Relaxed structures: Hf2Ti2BiSb

Films of Hf2Ti2BiSb with (100) faces were cut to different thicknesses. Each has the bulk's composition, and bare surfaces. The in-plane lattice was held at the bulk's, and all atoms relaxed.

The (100) surface of Hf2Ti2BiSb (I4mm), 4.0 Å film, relaxed in r2SCAN:
12
Lattice="15.6149 0 0 0 3.9907 0 0 0 14.9768" pbc="T T F"
Bi 10.842 1.995 5.406
Ti 12.94 0 6.251
Sb 14.867 1.995 6.577
Hf 8.244 1.995 6.826
Ti 4.442 0 7.015
Hf 2.384 1.995 7.184
Hf 10.192 0 7.792
Ti 12.25 1.995 7.962
Hf 0.436 0 8.151
Sb 7.06 0 8.4
Ti 5.133 1.995 8.726
Bi 3.035 0 9.571

The (100) surface of Hf2Ti2BiSb (I4mm), 4.0 Å film, relaxed in PBEsol:
12
Lattice="15.5151 0 0 0 3.9536 0 0 0 14.9768" pbc="T T F"
Bi 10.751 1.977 5.433
Ti 12.861 0 6.227
Sb 14.787 1.977 6.475
Hf 8.158 1.977 6.871
Ti 4.442 0 7.037
Hf 2.377 1.977 7.171
Hf 10.135 0 7.806
Ti 12.2 1.977 7.94
Hf 0.4 0 8.106
Sb 7.03 0 8.502
Ti 5.103 1.977 8.75
Bi 2.994 0 9.544

The (100) surface of Hf2Ti2BiSb (I4mm), 5.9 Å film, relaxed in r2SCAN:
18
Lattice="15.6149 0 0 0 3.9907 0 0 0 16.9536" pbc="T T F"
Bi 10.857 1.995 6.217
Sb 15.059 1.995 6.338
Hf 2.474 1.995 6.365
Ti 4.785 0 6.479
Ti 12.991 0 6.759
Hf 8.022 1.995 6.932
Bi 2.733 0 8.477
Sb 6.807 0 8.477
Hf 9.994 0 8.477
Hf 15.461 0 8.477
Ti 4.871 1.995 8.477
Ti 12.918 1.995 8.477
Hf 8.022 1.995 10.022
Ti 12.991 0 10.195
Ti 4.785 0 10.475
Hf 2.474 1.995 10.588
Sb 15.059 1.995 10.616
Bi 10.857 1.995 10.737

The (100) surface of Hf2Ti2BiSb (I4mm), 5.9 Å film, relaxed in PBEsol:
18
Lattice="15.5151 0 0 0 3.9536 0 0 0 16.9536" pbc="T T F"
Bi 10.801 1.977 6.229
Sb 14.955 1.977 6.344
Hf 2.454 1.977 6.379
Ti 4.751 0 6.507
Ti 12.913 0 6.77
Hf 7.976 1.977 6.944
Bi 2.708 0 8.477
Sb 6.757 0 8.477
Hf 9.934 0 8.477
Hf 15.357 0 8.477
Ti 4.833 1.977 8.477
Ti 12.839 1.977 8.477
Hf 7.976 1.977 10.01
Ti 12.913 0 10.183
Ti 4.751 0 10.447
Hf 2.454 1.977 10.575
Sb 14.955 1.977 10.609
Bi 10.801 1.977 10.725

The (100) surface of Hf2Ti2BiSb (I4mm), 7.9 Å film, relaxed in r2SCAN:
24
Lattice="15.6149 0 0 0 3.9907 0 0 0 18.9304" pbc="T T F"
Bi 10.723 1.995 5.958
Sb 15.044 1.995 6.129
Ti 12.939 0 6.373
Hf 2.387 1.995 6.741
Ti 5.047 0 6.754
Hf 7.683 1.995 6.778
Hf 9.976 0 8.101
Hf 0.01 0 8.207
Ti 12.891 1.995 8.155
Sb 7.089 0 8.739
Bi 2.958 0 8.799
Ti 5.079 1.995 8.77
Bi 10.766 1.995 10.132
Ti 12.886 0 10.16
Sb 14.897 1.995 10.191
Hf 7.817 1.995 10.723
Ti 5.083 0 10.776
Hf 2.168 1.995 10.829
Hf 10.195 0 12.189
Hf 15.49 0 12.152
Ti 12.854 1.995 12.177
Ti 5.131 1.995 12.558
Sb 7.237 0 12.801
Bi 2.915 0 12.973

The (100) surface of Hf2Ti2BiSb (I4mm), 7.9 Å film, relaxed in PBEsol:
24
Lattice="15.5151 0 0 0 3.9536 0 0 0 18.9304" pbc="T T F"
Bi 10.669 1.977 5.963
Sb 14.935 1.977 6.136
Ti 12.857 0 6.395
Ti 5.018 0 6.802
Hf 2.359 1.977 6.778
Hf 7.636 1.977 6.812
Hf 9.908 0 8.097
Hf 0.011 0 8.202
Ti 12.812 1.977 8.163
Bi 2.937 0 8.819
Sb 7.049 0 8.758
Ti 5.048 1.977 8.789
Ti 12.805 0 10.142
Bi 10.695 1.977 10.111
Sb 14.806 1.977 10.172
Hf 7.769 1.977 10.729
Ti 5.055 0 10.767
Hf 2.151 1.977 10.834
Hf 15.393 0 12.119
Ti 12.775 1.977 12.128
Hf 10.116 0 12.152
Ti 5.099 1.977 12.535
Sb 7.178 0 12.795
Bi 2.911 0 12.967
